Relaxed structures: InO

In InO, every O atom was replaced by S or Se. Each began in the structure of InO, and the atoms and the lattice relaxed within its symmetry.

InO (P41212), relaxed in HSE06 (VASP):
{"group": "P4_12_12", "cell": {"a": 5.916, "c": 10.076}, "sites": [["In", "8b", 0.0551, 0.1708, 0.1515], ["O", "8b", 0.0454, 0.7322, 0.4604]]}

InS (P41212), relaxed in HSE06 (VASP):
{"group": "P4_12_12", "cell": {"a": 6.874, "c": 11.413}, "sites": [["In", "8b", 0.0664, 0.1242, 0.1598], ["S", "8b", 0.0578, 0.7129, 0.4758]]}

InS (P41212), relaxed in PBEsol (VASP):
{"group": "P4_12_12", "cell": {"a": 6.755, "c": 11.373}, "sites": [["In", "8b", 0.0767, 0.1183, 0.1609], ["S", "8b", 0.0487, 0.6966, 0.4809]]}

InS (P41212), relaxed in r2SCAN (VASP):
{"group": "P4_12_12", "cell": {"a": 6.838, "c": 11.462}, "sites": [["In", "8b", 0.0691, 0.1211, 0.1598], ["S", "8b", 0.0561, 0.7079, 0.4777]]}

InSe (P41212), relaxed in HSE06 (VASP):
{"group": "P4_12_12", "cell": {"a": 7.116, "c": 11.765}, "sites": [["In", "8b", 0.0729, 0.1107, 0.1613], ["Se", "8b", 0.0575, 0.7017, 0.4818]]}

InSe (P41212), relaxed in PBEsol (VASP):
{"group": "P4_12_12", "cell": {"a": 6.979, "c": 11.716}, "sites": [["In", "8b", 0.0852, 0.1033, 0.1625], ["Se", "8b", 0.0519, 0.6875, 0.4883]]}

InSe (P41212), relaxed in r2SCAN (VASP):
{"group": "P4_12_12", "cell": {"a": 7.077, "c": 11.822}, "sites": [["In", "8b", 0.0761, 0.1066, 0.1613], ["Se", "8b", 0.0585, 0.6989, 0.4843]]}
